Pb4S2SeTe (P4/mmm)

The starting structure is that of Pb2STe (P4/mmm), with 1/2 of the Te replaced by Se in one ordered arrangement.

Method
Structure relaxed by r2SCAN in the program VASP. Also run on that structure: the hybrid HSE06 (VASP). Relaxed separately: PBEsol (VASP).

Computing times, on virtual CPUs of a shared Intel Xeon server
Method | k-points | One run
r2SCAN (VASP) | 9×9×3 | 4.6 min on 2 CPUs
PBEsol (VASP) | 9×9×3 | 3.3 min on 1 CPU
TASK (VASP) | 9×9×3 | 11 min on 1 CPU
LAK (VASP) | 9×9×3 | 2.7 min on 2 CPUs
HSE06 (VASP) | 10×10×4 | 68 min on 16 CPUs
One run is the wall time to compute the 8-atom cell from scratch, at fixed geometry with those k-points, plus any analysis of its bands, orbitals and charges, which differs between methods. HSE06 (VASP) takes its exact exchange from every second k-point along each axis.

A machine-learned potential finds that this structure, once disturbed, distorts and gains at least 14 meV per atom. Spin-orbit coupling is left out of the properties listed below, though the crystal holds Pb and Te. The formation energy's elemental references include the S8 molecule. Optical values are for the mean permittivity over polarisations, from direct transitions, broadened by 0.1 eV or more, and lack excitons, local fields and phonons. They have a k-mesh of their own (14×14×4), which can leave them a few per cent off. For HSE06 they come from the transitions of r2SCAN, all moved by the difference between the direct gaps, which can jump by a few tenths of an eV where that gap changes its k-point or its bands. The onset of absorption is not the band gap. In tests on known crystals, it was typically 23% too low in PBEsol and 8% too low in r2SCAN, but 9% too high with the hybrid HSE06.

Structure
The crystal is tetragonal (P4/mmm). Its primitive cell in POSCAR format:
Pb4S2SeTe
1.0
4.3788 0 0
0 4.3788 0
0 0 12.3567
S Se Te Pb
2 1 1 4
Direct
0 0 0.2467
0 0 0.7533
0.5 0.5 0
0.5 0.5 0.5
0 0 0
0.5 0.5 0.2426
0 0 0.5
0.5 0.5 0.7574

Properties
Property | r2SCAN | HSE06 | PBEsol
Band gap (eV) | 0.33 | 0.48 | 0.00
Formation energy (eV/atom) | −0.580 | n/a | −0.448
Volume per atom (Å³) | 29.62 | n/a | 28.51
Onset of strong absorption (10 per μm), in eV | 1.59 | 1.71 | n/a
Reflectance at 589 nm (%) | 51.9 | 49.9 | 58.9

In r2SCAN the valence edge is mainly Te p and Pb s; the conduction edge is mainly Pb p and S s. TASK in the program VASP disagrees on the band gap, giving 1.04 eV. LAK in the program VASP disagrees on the band gap, giving 0.74 eV.

Stability
At 0 K, the machine-learned potential PET-OMat-S finds it unstable, with imaginary vibration at the zone centre (down to 68i cm⁻¹).